Relaxed structures: B3V3N8

A uniaxial stress strained B3V3N8 along [1-100]. Positive strain is tensile. Indices refer to the conventional cell of the ordered crystal (P-6). The atoms and the rest of the lattice relaxed, so that the only stress is the imposed one.

B3V3N8 (P-6), relaxed in r2SCAN (VASP):
{"group": "P-6", "cell": {"a": 7.407, "c": 2.854}, "sites": [["B", "3k", 0.1909, 0.4363, 0.5], ["N", "1d", "1/3", "2/3", 0.5], ["N", "1e", "2/3", "1/3", 0], ["N", "3j", 0.056, 0.36, 0], ["N", "3k", 0.2966, 0.2957, 0.5], ["V", "3j", 0.3802, 0.2099, 0]]}

B3V3N8 (P-6), -1.5% uniaxial strain along [1-100], relaxed in r2SCAN (VASP):
{"group": "Pm", "cell": {"a": 7.335, "b": 2.866, "c": 7.336, "beta": 118.92}, "sites": [["B", "1b", 0.1921, 0.5, 0.4392], ["B", "1b", 0.2431, 0.5, 0.8103], ["B", "1b", 0.5638, 0.5, 0.7545], ["N", "1a", 0.0566, 0, 0.3631], ["N", "1a", 0.3004, 0, 0.9441], ["N", "1a", 0.6396, 0, 0.6945], ["N", "1a", 0.6656, 0, 0.3299], ["N", "1b", 0.2979, 0.5, 0.2979], ["N", "1b", 0.3338, 0.5, 0.6682], ["N", "1b", 0.7062, 0.5, 0.0002], ["N", "1b", 0.9977, 0.5, 0.7032], ["V", "1a", 0.3797, 0, 0.2105], ["V", "1a", 0.7935, 0, 0.1686], ["V", "1a", 0.8299, 0, 0.6158]]}

B3V3N8 (P-6), -1.5% uniaxial strain along [1-100], relaxed in PBEsol (VASP):
{"group": "Pm", "cell": {"a": 7.357, "b": 2.818, "c": 7.358, "beta": 118.95}, "sites": [["B", "1b", 0.189, 0.5, 0.4388], ["B", "1b", 0.2455, 0.5, 0.8131], ["B", "1b", 0.5648, 0.5, 0.7523], ["N", "1a", 0.0567, 0, 0.3655], ["N", "1a", 0.3017, 0, 0.9436], ["N", "1a", 0.6384, 0, 0.6933], ["N", "1a", 0.6652, 0, 0.3297], ["N", "1b", 0.296, 0.5, 0.2982], ["N", "1b", 0.3341, 0.5, 0.6682], ["N", "1b", 0.7056, 0.5, 0.9984], ["N", "1b", 0.9998, 0.5, 0.7043], ["V", "1a", 0.3811, 0, 0.2105], ["V", "1a", 0.7932, 0, 0.1703], ["V", "1a", 0.8287, 0, 0.6138]]}

B3V3N8 (P-6), -3% uniaxial strain along [1-100], relaxed in r2SCAN (VASP):
{"group": "Pm", "cell": {"a": 7.263, "b": 2.877, "c": 7.267, "beta": 117.82}, "sites": [["B", "1b", 0.1931, 0.5, 0.4421], ["B", "1b", 0.2406, 0.5, 0.8115], ["B", "1b", 0.5643, 0.5, 0.7546], ["N", "1a", 0.0568, 0, 0.3661], ["N", "1a", 0.2966, 0, 0.9441], ["N", "1a", 0.6397, 0, 0.6933], ["N", "1a", 0.6644, 0, 0.3266], ["N", "1b", 0.2992, 0.5, 0.3], ["N", "1b", 0.3344, 0.5, 0.6697], ["N", "1b", 0.7081, 0.5, 0.9995], ["N", "1b", 0.9963, 0.5, 0.7031], ["V", "1a", 0.379, 0, 0.2109], ["V", "1a", 0.7968, 0, 0.1669], ["V", "1a", 0.8306, 0, 0.6118]]}

B3V3N8 (P-6), -3% uniaxial strain along [1-100], relaxed in PBEsol (VASP):
{"group": "Pm", "cell": {"a": 7.285, "b": 2.831, "c": 7.289, "beta": 117.85}, "sites": [["B", "1b", 0.1901, 0.5, 0.4423], ["B", "1b", 0.243, 0.5, 0.8142], ["B", "1b", 0.5654, 0.5, 0.7524], ["N", "1a", 0.0569, 0, 0.3694], ["N", "1a", 0.2974, 0, 0.9436], ["N", "1a", 0.639, 0, 0.6921], ["N", "1a", 0.6636, 0, 0.3256], ["N", "1b", 0.2968, 0.5, 0.3002], ["N", "1b", 0.335, 0.5, 0.6701], ["N", "1b", 0.7081, 0.5, 0.9979], ["N", "1b", 0.9983, 0.5, 0.7036], ["V", "1a", 0.3799, 0, 0.2107], ["V", "1a", 0.797, 0, 0.1686], ["V", "1a", 0.8295, 0, 0.6092]]}

B3V3N8 (P-6), -4.5% uniaxial strain along [1-100], relaxed in r2SCAN (VASP):
{"group": "Pm", "cell": {"a": 7.192, "b": 2.888, "c": 7.202, "beta": 116.68}, "sites": [["B", "1b", 0.1942, 0.5, 0.4456], ["B", "1b", 0.2378, 0.5, 0.8129], ["B", "1b", 0.565, 0.5, 0.7546], ["N", "1a", 0.0572, 0, 0.3695], ["N", "1a", 0.292, 0, 0.9442], ["N", "1a", 0.6398, 0, 0.6919], ["N", "1a", 0.6631, 0, 0.3225], ["N", "1b", 0.301, 0.5, 0.3027], ["N", "1b", 0.335, 0.5, 0.6717], ["N", "1b", 0.7107, 0.5, 0.9987], ["N", "1b", 0.9945, 0.5, 0.7025], ["V", "1a", 0.3781, 0, 0.2112], ["V", "1a", 0.8006, 0, 0.165], ["V", "1a", 0.8312, 0, 0.6068]]}

B3V3N8 (P-6), -4.5% uniaxial strain along [1-100], relaxed in PBEsol (VASP):
{"group": "Pm", "cell": {"a": 7.212, "b": 2.842, "c": 7.223, "beta": 116.71}, "sites": [["B", "1b", 0.191, 0.5, 0.4461], ["B", "1b", 0.2405, 0.5, 0.8156], ["B", "1b", 0.5663, 0.5, 0.7522], ["N", "1a", 0.0569, 0, 0.3738], ["N", "1a", 0.2929, 0, 0.9438], ["N", "1a", 0.6398, 0, 0.6907], ["N", "1a", 0.6618, 0, 0.3212], ["N", "1b", 0.2974, 0.5, 0.3023], ["N", "1b", 0.336, 0.5, 0.6722], ["N", "1b", 0.7108, 0.5, 0.9973], ["N", "1b", 0.9967, 0.5, 0.703], ["V", "1a", 0.3785, 0, 0.2109], ["V", "1a", 0.8008, 0, 0.167], ["V", "1a", 0.8306, 0, 0.6039]]}

B3V3N8 (P-6), -4.5% uniaxial strain along [1-100], other dimensions held, relaxed in r2SCAN (VASP):
{"group": "Pm", "cell": {"a": 7.158, "b": 2.854, "c": 7.158, "beta": 117.69}, "sites": [["B", "1b", 0.1902, 0.5, 0.4441], ["B", "1b", 0.2429, 0.5, 0.8156], ["B", "1b", 0.565, 0.5, 0.7511], ["N", "1a", 0.0559, 0, 0.3717], ["N", "1a", 0.298, 0, 0.9454], ["N", "1a", 0.6369, 0, 0.6877], ["N", "1a", 0.6635, 0, 0.3235], ["N", "1b", 0.2945, 0.5, 0.2994], ["N", "1b", 0.3352, 0.5, 0.6714], ["N", "1b", 0.7116, 0.5, 0.996], ["N", "1b", 0.9981, 0.5, 0.7073], ["V", "1a", 0.3779, 0, 0.2129], ["V", "1a", 0.7979, 0, 0.1645], ["V", "1a", 0.8325, 0, 0.6095]]}

B3V3N8 (P-6), -4.5% uniaxial strain along [1-100], other dimensions held, relaxed in PBEsol (VASP):
{"group": "Pm", "cell": {"a": 7.18, "b": 2.803, "c": 7.18, "beta": 117.69}, "sites": [["B", "1b", 0.187, 0.5, 0.4455], ["B", "1b", 0.2457, 0.5, 0.8189], ["B", "1b", 0.5664, 0.5, 0.7482], ["N", "1a", 0.0553, 0, 0.3769], ["N", "1a", 0.2988, 0, 0.9457], ["N", "1a", 0.6362, 0, 0.6849], ["N", "1a", 0.6619, 0, 0.3211], ["N", "1b", 0.0005, 0.5, 0.708], ["N", "1b", 0.2907, 0.5, 0.2999], ["N", "1b", 0.3364, 0.5, 0.6725], ["N", "1b", 0.7125, 0.5, 0.9936], ["V", "1a", 0.3784, 0, 0.2132], ["V", "1a", 0.7984, 0, 0.1661], ["V", "1a", 0.8316, 0, 0.6054]]}
